Relaxed structures: Sn7Si5

In Sn7Si5, one Si atom in 10 (site 4 of 5) was replaced by P, Mn or Ga. All runs used one cell of 24 atoms, in which the atoms and the lattice relaxed.

Sn7Si5 (Pm), relaxed in r2SCAN+rVV10:
{"group": "Pm", "cell": {"a": 7.448, "b": 4.302, "c": 10.487, "beta": 90.55}, "sites": [["Si", "1a", 0.0041, 0, 0.745], ["Si", "1a", 0.3087, 0, 0.8211], ["Si", "1a", 0.6939, 0, 0.4199], ["Si", "1a", 0.9882, 0, 0.5165], ["Si", "1b", 0.8348, 0.5, 0.0803], ["Sn", "1a", 0.3319, 0, 0.0699], ["Sn", "1a", 0.6855, 0, 0.1675], ["Sn", "1b", 0.151, 0.5, 0.4326], ["Sn", "1b", 0.1514, 0.5, 0.1683], ["Sn", "1b", 0.4838, 0.5, 0.7537], ["Sn", "1b", 0.5213, 0.5, 0.4904], ["Sn", "1b", 0.8454, 0.5, 0.8348]]}

Sn7Si5 (Pm), relaxed in r2SCAN0:
{"group": "Pm", "cell": {"a": 7.423, "b": 4.284, "c": 10.474, "beta": 90.57}, "sites": [["Si", "1a", 0.005, 0, 0.7452], ["Si", "1a", 0.3104, 0, 0.8219], ["Si", "1a", 0.6926, 0, 0.4199], ["Si", "1a", 0.9882, 0, 0.5161], ["Si", "1b", 0.8346, 0.5, 0.0803], ["Sn", "1a", 0.3318, 0, 0.0703], ["Sn", "1a", 0.6849, 0, 0.1677], ["Sn", "1b", 0.1507, 0.5, 0.4316], ["Sn", "1b", 0.1512, 0.5, 0.1679], ["Sn", "1b", 0.485, 0.5, 0.7535], ["Sn", "1b", 0.5199, 0.5, 0.4909], ["Sn", "1b", 0.8459, 0.5, 0.8349]]}

Sn7Si5 (Pm), relaxed in HSE06:
{"group": "Pm", "cell": {"a": 7.464, "b": 4.307, "c": 10.524, "beta": 90.59}, "sites": [["Si", "1a", 0.005, 0, 0.745], ["Si", "1a", 0.3097, 0, 0.8216], ["Si", "1a", 0.6932, 0, 0.42], ["Si", "1a", 0.988, 0, 0.5163], ["Si", "1b", 0.8346, 0.5, 0.0802], ["Sn", "1a", 0.3317, 0, 0.0701], ["Sn", "1a", 0.6853, 0, 0.1677], ["Sn", "1b", 0.1505, 0.5, 0.432], ["Sn", "1b", 0.1509, 0.5, 0.1679], ["Sn", "1b", 0.4846, 0.5, 0.7537], ["Sn", "1b", 0.5204, 0.5, 0.4908], ["Sn", "1b", 0.846, 0.5, 0.8348]]}

P substituting for Si (site 4 of 5) in Sn7Si5 (Pm), 1 in 10, relaxed in r2SCAN:
24
Lattice="7.5156 4.3162 -0.014 -7.5156 4.3162 0.014 -0.0199 -4.3162 10.5149" pbc="T T T"
Sn -5.048 4.316 0.717
Sn 2.504 4.316 0.74
Si -1.236 2.16 0.863
Si -1.236 6.472 0.863
Sn -2.403 4.316 1.744
Sn 1.13 2.162 1.77
Sn 5.154 4.316 1.754
Sn 1.13 6.471 1.77
Si -2.254 0 4.419
P -2.262 4.316 4.438
Sn -6.411 2.163 4.57
Sn 1.105 2.153 4.556
Sn -3.609 2.143 5.144
Sn 3.907 2.173 5.13
Si -0.123 4.316 5.442
Si -0.097 0 5.453
Si 0.025 0 7.85
Si 0.009 4.316 7.836
Sn 3.63 2.145 7.912
Sn -3.886 2.171 7.926
Si -5.214 0 8.592
Si 2.302 0 8.634
Sn -1.185 -2.152 8.785
Sn -1.185 2.152 8.785

P substituting for Si (site 4 of 5) in Sn7Si5 (Pm), 1 in 10, relaxed in PBEsol:
24
Lattice="7.4843 4.3036 -0.013 -7.4843 4.3036 0.013 -0.0186 -4.3036 10.4667" pbc="T T T"
Sn -5.023 4.304 0.702
Sn 2.497 4.304 0.736
Si -1.228 2.155 0.862
Si -1.228 6.453 0.862
Sn -2.391 4.304 1.736
Sn 5.136 4.304 1.744
Sn 1.132 2.153 1.767
Sn 1.132 6.454 1.767
Si -2.239 0 4.394
P -2.259 4.304 4.408
Sn 1.104 2.147 4.545
Sn -6.381 2.157 4.558
Sn -3.587 2.137 5.119
Sn 3.897 2.166 5.106
Si -0.094 0 5.431
Si -0.127 4.304 5.412
Si 0.019 0 7.817
Si -0.001 4.304 7.8
Sn 3.612 2.136 7.879
Sn -3.872 2.167 7.892
Si -5.196 0 8.537
Si 2.287 0 8.593
Sn -1.181 -2.145 8.746
Sn -1.181 2.145 8.746

P substituting for Si (site 4 of 5) in Sn7Si5 (Pm), 1 in 10, relaxed in r2SCAN+rVV10:
24
Lattice="7.4853 4.2996 -0.0088 -7.4853 4.2996 0.0088 -0.0126 -4.2996 10.472" pbc="T T T"
Sn -5.027 4.3 0.707
Sn 2.497 4.3 0.739
Si -1.233 2.154 0.861
Si -1.233 6.445 0.861
Sn -2.399 4.3 1.738
Sn 1.127 2.154 1.765
Sn 5.135 4.3 1.751
Sn 1.127 6.446 1.765
Si -2.239 0 4.398
P -2.249 4.3 4.416
Sn 1.106 2.145 4.54
Sn -6.379 2.155 4.549
Sn -3.589 2.135 5.115
Sn 3.896 2.164 5.107
Si -0.091 0 5.433
Si -0.117 4.3 5.421
Si 0.028 0 7.82
Si 0.013 4.3 7.807
Sn 3.622 2.136 7.879
Sn -3.863 2.164 7.888
Si -5.186 0 8.549
Si 2.297 0 8.6
Sn -1.176 -2.144 8.751
Sn -1.176 2.144 8.751

P substituting for Si (site 4 of 5) in Sn7Si5 (Pm), 1 in 10, relaxed in HSE06:
24
Lattice="7.4904 4.3102 -0.0183 -7.4904 4.3102 0.0183 -0.0258 -4.3102 10.5122" pbc="T T T"
Sn -5.03 4.31 0.732
Sn 2.492 4.31 0.733
Si -1.234 2.158 0.863
Si -1.234 6.463 0.863
Sn -2.394 4.31 1.749
Sn 5.132 4.31 1.748
Sn 1.127 2.16 1.769
Sn 1.127 6.46 1.769
Si -2.269 0 4.414
P -2.274 4.31 4.427
Sn 1.099 2.155 4.548
Sn -6.391 2.155 4.566
Sn -3.609 2.137 5.15
Sn 3.881 2.173 5.132
Si -0.099 0 5.443
Si -0.118 4.31 5.438
Si 0.022 0 7.844
Si 0.013 4.31 7.838
Sn 3.618 2.146 7.909
Sn -3.873 2.164 7.927
Si -5.192 0 8.609
Si 2.297 0 8.629
Sn -1.178 -2.15 8.785
Sn -1.178 2.15 8.785

Mn substituting for Si (site 4 of 5) in Sn7Si5 (Pm), 1 in 10, spin-polarized, relaxed in r2SCAN:
24
Lattice="7.4828 4.3043 0.0159 -7.4828 4.3043 -0.0159 0.0222 -4.3043 10.6213" pbc="T T T"
Sn -5.064 4.304 0.723
Sn 2.474 4.304 0.722
Si -1.298 2.176 0.812
Si -1.298 6.432 0.812
Sn 1.051 2.174 1.821
Sn -2.469 4.304 1.755
Sn 5.12 4.304 1.815
Sn 1.051 6.434 1.821
Mn -2.078 4.304 4.419
Si -2.303 0 4.486
Sn -6.338 2.128 4.618
Sn 1.145 2.177 4.634
Sn -3.549 2.201 5.139
Sn 3.933 2.103 5.155
Si -0.09 0 5.477
Si 0.008 4.304 5.651
Si 0.049 0 7.896
Sn -3.831 2.159 7.944
Sn 3.652 2.145 7.959
Si 0.148 4.304 7.989
Si 2.324 0 8.712
Sn -1.131 -2.168 8.846
Si -5.097 0 8.751
Sn -1.131 2.168 8.846

Mn substituting for Si (site 4 of 5) in Sn7Si5 (Pm), 1 in 10, spin-polarized, relaxed in PBEsol:
24
Lattice="7.4254 4.2791 0.0273 -7.4254 4.2791 -0.0273 0.0383 -4.2791 10.5638" pbc="T T T"
Sn -5.039 4.279 0.702
Sn 2.463 4.279 0.716
Si -1.313 2.18 0.811
Si -1.313 6.378 0.811
Sn 1.031 2.168 1.82
Sn -2.48 4.279 1.807
Sn 5.092 4.279 1.824
Sn 1.031 6.39 1.82
Mn -1.995 4.279 4.389
Si -2.283 0 4.462
Sn -6.278 2.113 4.594
Sn 1.147 2.166 4.621
Sn 3.945 2.038 5.091
Sn -3.48 2.241 5.063
Si -0.085 0 5.446
Si 0.001 4.279 5.643
Si 0.052 0 7.85
Sn 3.64 2.12 7.894
Sn -3.786 2.159 7.867
Si 0.162 4.279 7.974
Si -5.022 0 8.677
Si 2.312 0 8.662
Sn -1.116 -2.152 8.801
Sn -1.116 2.152 8.801

Mn substituting for Si (site 4 of 5) in Sn7Si5 (Pm), 1 in 10, spin-polarized, relaxed in r2SCAN+rVV10:
24
Lattice="7.4462 4.2869 0.0235 -7.4462 4.2869 -0.0235 0.033 -4.2869 10.5865" pbc="T T T"
Sn -5.052 4.287 0.717
Sn 2.463 4.287 0.719
Si -1.302 2.171 0.807
Si -1.302 6.403 0.807
Sn 1.04 2.171 1.819
Sn -2.472 4.287 1.754
Sn 5.095 4.287 1.819
Sn 1.04 6.403 1.819
Mn -2.036 4.287 4.393
Si -2.289 0 4.469
Sn -6.299 2.12 4.597
Sn 1.147 2.167 4.621
Sn 3.926 2.083 5.133
Sn -3.52 2.204 5.11
Si -0.085 0 5.459
Si 0.023 4.287 5.645
Si 0.054 0 7.87
Sn 3.645 2.134 7.93
Sn -3.801 2.153 7.906
Si 0.161 4.287 7.974
Si -5.053 0 8.719
Si 2.321 0 8.684
Sn -1.118 -2.16 8.816
Sn -1.118 2.16 8.816

Mn substituting for Si (site 4 of 5) in Sn7Si5 (Pm), 1 in 10, spin-polarized, relaxed in r2SCAN0:
24
Lattice="7.4646 4.273 0.0177 -7.4646 4.273 -0.0177 0.0248 -4.273 10.5948" pbc="T T T"
Sn -5.045 4.273 0.732
Sn 2.481 4.273 0.728
Si -1.278 2.158 0.803
Si -1.278 6.388 0.803
Sn -2.467 4.273 1.695
Sn 1.049 2.163 1.801
Sn 5.101 4.273 1.787
Sn 1.049 6.383 1.801
Si -2.281 0 4.445
Mn -2.107 4.273 4.382
Sn -6.331 2.115 4.577
Sn 1.134 2.158 4.595
Sn -3.585 2.122 5.179
Sn 3.879 2.151 5.196
Si -0.081 0 5.462
Si 0.026 4.273 5.643
Si 0.061 0 7.881
Sn -3.809 2.136 7.958
Sn 3.656 2.137 7.976
Si 0.16 4.273 7.971
Si 2.331 0 8.701
Sn -1.118 -2.153 8.821
Si -5.084 0 8.751
Sn -1.118 2.153 8.821

Mn substituting for Si (site 4 of 5) in Sn7Si5 (Pm), 1 in 10, spin-polarized, relaxed in HSE06:
24
Lattice="7.498 4.2939 0.0272 -7.498 4.2939 -0.0272 0.0382 -4.2939 10.6374" pbc="T T T"
Sn -5.091 4.294 0.722
Sn 2.494 4.294 0.729
Si -1.298 2.178 0.809
Si -1.298 6.41 0.809
Sn -2.506 4.294 1.716
Sn 1.04 2.182 1.813
Sn 5.131 4.294 1.806
Sn 1.04 6.405 1.813
Mn -2.066 4.294 4.396
Si -2.278 0 4.465
Sn -6.347 2.124 4.597
Sn 1.151 2.17 4.624
Sn 3.924 2.141 5.199
Sn -3.574 2.153 5.172
Si -0.073 0 5.486
Si 0.037 4.294 5.685
Si 0.071 0 7.911
Sn 3.682 2.142 7.998
Sn -3.816 2.152 7.97
Si 0.175 4.294 8.016
Si 2.347 0 8.734
Si -5.09 0 8.772
Sn -1.114 -2.161 8.859
Sn -1.114 2.161 8.859

Ga substituting for Si (site 4 of 5) in Sn7Si5 (Pm), 1 in 10, relaxed in r2SCAN:
24
Lattice="7.4988 4.3063 -0.0679 -7.4988 4.3063 0.0679 -0.096 -4.3063 10.5612" pbc="T T T"
Sn 2.477 4.306 0.706
Si -1.266 2.157 0.823
Sn -5 4.306 0.792
Si -1.266 6.456 0.823
Sn 5.128 4.306 1.74
Sn 1.092 2.15 1.793
Sn -2.36 4.306 1.806
Sn 1.092 6.462 1.793
Si -2.368 0 4.48
Ga -2.307 4.306 4.461
Sn 1.1 2.169 4.59
Sn -6.399 2.137 4.658
Sn 3.869 2.135 5.126
Sn -3.63 2.171 5.194
Si -0.146 0 5.447
Si -0.104 4.306 5.486
Si -0.043 0 7.857
Sn 3.541 2.167 7.901
Si -0.009 4.306 7.863
Sn -3.958 2.139 7.969
Si 2.236 0 8.644
Sn -1.237 -2.167 8.8
Si -5.26 0 8.757
Sn -1.237 2.167 8.8

Ga substituting for Si (site 4 of 5) in Sn7Si5 (Pm), 1 in 10, relaxed in PBEsol:
24
Lattice="7.4684 4.291 -0.0697 -7.4684 4.291 0.0697 -0.0986 -4.291 10.5187" pbc="T T T"
Sn 2.467 4.291 0.701
Si -1.267 2.149 0.816
Sn -4.981 4.291 0.793
Si -1.267 6.433 0.816
Sn 5.108 4.291 1.733
Sn 1.083 2.143 1.792
Sn -2.35 4.291 1.8
Sn 1.083 6.439 1.792
Ga -2.288 4.291 4.44
Si -2.358 0 4.461
Sn -6.37 2.131 4.65
Sn 1.099 2.16 4.58
Sn 3.859 2.124 5.099
Sn -3.609 2.167 5.168
Si -0.146 0 5.425
Si -0.099 4.291 5.466
Si -0.05 0 7.825
Si -0.014 4.291 7.834
Sn -3.948 2.131 7.936
Sn 3.521 2.16 7.866
Si 2.222 0 8.606
Si -5.243 0 8.725
Sn -1.236 -2.159 8.761
Sn -1.236 2.159 8.761

Ga substituting for Si (site 4 of 5) in Sn7Si5 (Pm), 1 in 10, relaxed in r2SCAN+rVV10:
24
Lattice="7.4698 4.2902 -0.0691 -7.4698 4.2902 0.0691 -0.0976 -4.2902 10.5217" pbc="T T T"
Sn 2.468 4.29 0.703
Si -1.263 2.148 0.819
Sn -4.98 4.29 0.793
Si -1.263 6.432 0.819
Sn 5.107 4.29 1.733
Sn 1.088 2.142 1.789
Sn -2.35 4.29 1.802
Sn 1.088 6.438 1.789
Ga -2.297 4.29 4.442
Si -2.361 0 4.462
Sn -6.374 2.13 4.644
Sn 1.096 2.16 4.575
Sn 3.854 2.125 5.103
Sn -3.615 2.165 5.172
Si -0.147 0 5.426
Si -0.103 4.29 5.466
Si -0.047 0 7.828
Si -0.012 4.29 7.835
Sn -3.944 2.131 7.939
Sn 3.526 2.159 7.87
Si 2.226 0 8.61
Si -5.241 0 8.726
Sn -1.235 -2.159 8.766
Sn -1.235 2.159 8.766

Ga substituting for Si (site 4 of 5) in Sn7Si5 (Pm), 1 in 10, relaxed in HSE06:
24
Lattice="7.4921 4.2974 -0.0514 -7.4921 4.2974 0.0514 -0.0727 -4.2974 10.5632" pbc="T T T"
Sn 2.482 4.297 0.71
Si -1.261 2.152 0.817
Sn -4.991 4.297 0.779
Si -1.261 6.443 0.817
Sn 1.086 2.147 1.796
Sn -2.363 4.297 1.798
Sn 5.123 4.297 1.754
Sn 1.086 6.448 1.796
Si -2.359 0 4.476
Ga -2.299 4.297 4.461
Sn -6.381 2.132 4.641
Sn 1.111 2.165 4.59
Sn 3.867 2.137 5.141
Sn -3.625 2.161 5.192
Si -0.135 0 5.443
Si -0.093 4.297 5.486
Si -0.02 0 7.857
Sn 3.564 2.163 7.915
Si 0.016 4.297 7.866
Sn -3.928 2.135 7.966
Si -5.232 0 8.75
Si 2.258 0 8.653
Sn -1.215 -2.162 8.797
Sn -1.215 2.162 8.797
